Relaxed structures: BaRhIrSn2

In BaRhIrSn2, every Sn atom was replaced by Al, Si or Ga. Each began in the structure of BaRhIrSn2, and the atoms and the lattice relaxed within its symmetry.

BaRhIrSn2 (I-4m2), relaxed in LDA (VASP):
{"group": "I-4m2", "cell": {"a": 4.413, "c": 11.71}, "sites": [["Ba", "2a", 0, 0, 0], ["Ir", "2c", 0, 0.5, 0.25], ["Rh", "2d", 0, 0.5, 0.75], ["Sn", "4e", 0, 0, 0.3658]]}

BaRhIrSn2 (I-4m2), relaxed in SG4 (VASP):
{"group": "I-4m2", "cell": {"a": 4.443, "c": 11.77}, "sites": [["Ba", "2a", 0, 0, 0], ["Ir", "2c", 0, 0.5, 0.25], ["Rh", "2d", 0, 0.5, 0.75], ["Sn", "4e", 0, 0, 0.3658]]}

BaRhIrSn2 (I-4m2), relaxed in r2SCAN+rVV10+SOC (our DFT code):
{"group": "I-4m2", "cell": {"a": 4.471, "c": 11.862}, "sites": [["Ba", "2a", 0, 0, 0], ["Ir", "2c", 0, 0.5, 0.25], ["Rh", "2d", 0, 0.5, 0.75], ["Sn", "4e", 0, 0, 0.3635]]}

BaRhIrAl2 (I-4m2), relaxed in PBEsol (our DFT code):
{"group": "I-4m2", "cell": {"a": 4.402, "c": 10.4}, "sites": [["Al", "4e", 0, 0, 0.3551], ["Ba", "2a", 0, 0, 0], ["Ir", "2c", 0, 0.5, 0.25], ["Rh", "2d", 0, 0.5, 0.75]]}

BaRhIrAl2 (I-4m2), relaxed in LDA (VASP):
{"group": "I-4m2", "cell": {"a": 4.375, "c": 10.281}, "sites": [["Al", "4e", 0, 0, 0.3561], ["Ba", "2a", 0, 0, 0], ["Ir", "2c", 0, 0.5, 0.25], ["Rh", "2d", 0, 0.5, 0.75]]}

BaRhIrAl2 (I-4m2), relaxed in SG4 (VASP):
{"group": "I-4m2", "cell": {"a": 4.397, "c": 10.375}, "sites": [["Al", "4e", 0, 0, 0.356], ["Ba", "2a", 0, 0, 0], ["Ir", "2c", 0, 0.5, 0.25], ["Rh", "2d", 0, 0.5, 0.75]]}

BaRhIrAl2 (I-4m2), relaxed in r2SCAN+rVV10+SOC (our DFT code):
{"group": "I-4m2", "cell": {"a": 4.421, "c": 10.557}, "sites": [["Al", "4e", 0, 0, 0.3513], ["Ba", "2a", 0, 0, 0], ["Ir", "2c", 0, 0.5, 0.25], ["Rh", "2d", 0, 0.5, 0.75]]}

BaRhIrSi2 (I-4m2), relaxed in LDA (VASP):
{"group": "I-4m2", "cell": {"a": 4.081, "c": 11.572}, "sites": [["Ba", "2a", 0, 0, 0], ["Ir", "2c", 0, 0.5, 0.25], ["Rh", "2d", 0, 0.5, 0.75], ["Si", "4e", 0, 0, 0.3522]]}

BaRhIrSi2 (I-4m2), relaxed in SG4 (VASP):
{"group": "I-4m2", "cell": {"a": 4.097, "c": 11.567}, "sites": [["Ba", "2a", 0, 0, 0], ["Ir", "2c", 0, 0.5, 0.25], ["Rh", "2d", 0, 0.5, 0.75], ["Si", "4e", 0, 0, 0.3528]]}

BaRhIrSi2 (I-4m2), relaxed in r2SCAN+rVV10+SOC (our DFT code):
{"group": "I-4m2", "cell": {"a": 4.103, "c": 11.992}, "sites": [["Ba", "2a", 0, 0, 0], ["Ir", "2c", 0, 0.5, 0.25], ["Rh", "2d", 0, 0.5, 0.75], ["Si", "4e", 0, 0, 0.3476]]}

BaRhIrGa2 (I-4m2), relaxed in PBEsol (our DFT code):
{"group": "I-4m2", "cell": {"a": 4.377, "c": 10.333}, "sites": [["Ba", "2a", 0, 0, 0], ["Ga", "4e", 0, 0, 0.3617], ["Ir", "2c", 0, 0.5, 0.25], ["Rh", "2d", 0, 0.5, 0.75]]}

BaRhIrGa2 (I-4m2), relaxed in LDA (VASP):
{"group": "I-4m2", "cell": {"a": 4.346, "c": 10.184}, "sites": [["Ba", "2a", 0, 0, 0], ["Ga", "4e", 0, 0, 0.3632], ["Ir", "2c", 0, 0.5, 0.25], ["Rh", "2d", 0, 0.5, 0.75]]}

BaRhIrGa2 (I-4m2), relaxed in SG4 (VASP):
{"group": "I-4m2", "cell": {"a": 4.375, "c": 10.309}, "sites": [["Ba", "2a", 0, 0, 0], ["Ga", "4e", 0, 0, 0.3626], ["Ir", "2c", 0, 0.5, 0.25], ["Rh", "2d", 0, 0.5, 0.75]]}

BaRhIrGa2 (I-4m2), relaxed in r2SCAN+rVV10+SOC (our DFT code):
{"group": "I-4m2", "cell": {"a": 4.396, "c": 10.448}, "sites": [["Ba", "2a", 0, 0, 0], ["Ga", "4e", 0, 0, 0.3586], ["Ir", "2c", 0, 0.5, 0.25], ["Rh", "2d", 0, 0.5, 0.75]]}

BaRhIrAl2 (I-4m2), held on the lattice of BaRhIrSn2, relaxed in r2SCAN (our DFT code):
{"group": "I-4m2", "cell": {"a": 4.488, "c": 12.007}, "sites": [["Al", "4e", 0, 0, 0.3306], ["Ba", "2a", 0, 0, 0], ["Ir", "2c", 0, 0.5, 0.25], ["Rh", "2d", 0, 0.5, 0.75]]}

BaRhIrAl2 (I-4m2), held on the lattice of BaRhIrSn2, relaxed in PBEsol (our DFT code):
{"group": "I-4m2", "cell": {"a": 4.446, "c": 11.808}, "sites": [["Al", "4e", 0, 0, 0.3367], ["Ba", "2a", 0, 0, 0], ["Ir", "2c", 0, 0.5, 0.25], ["Rh", "2d", 0, 0.5, 0.75]]}

BaRhIrAl2 (I-4m2), held on the lattice of BaRhIrSn2, relaxed in LDA (VASP):
{"group": "I-4m2", "cell": {"a": 4.413, "c": 11.71}, "sites": [["Al", "4e", 0, 0, 0.3378], ["Ba", "2a", 0, 0, 0], ["Ir", "2c", 0, 0.5, 0.25], ["Rh", "2d", 0, 0.5, 0.75]]}

BaRhIrAl2 (I-4m2), held on the lattice of BaRhIrSn2, relaxed in SG4 (VASP):
{"group": "I-4m2", "cell": {"a": 4.442, "c": 11.77}, "sites": [["Al", "4e", 0, 0, 0.338], ["Ba", "2a", 0, 0, 0], ["Ir", "2c", 0, 0.5, 0.25], ["Rh", "2d", 0, 0.5, 0.75]]}

BaRhIrAl2 (I-4m2), held on the lattice of BaRhIrSn2, relaxed in r2SCAN+rVV10+SOC (our DFT code):
{"group": "I-4m2", "cell": {"a": 4.471, "c": 11.862}, "sites": [["Al", "4e", 0, 0, 0.3334], ["Ba", "2a", 0, 0, 0], ["Ir", "2c", 0, 0.5, 0.25], ["Rh", "2d", 0, 0.5, 0.75]]}
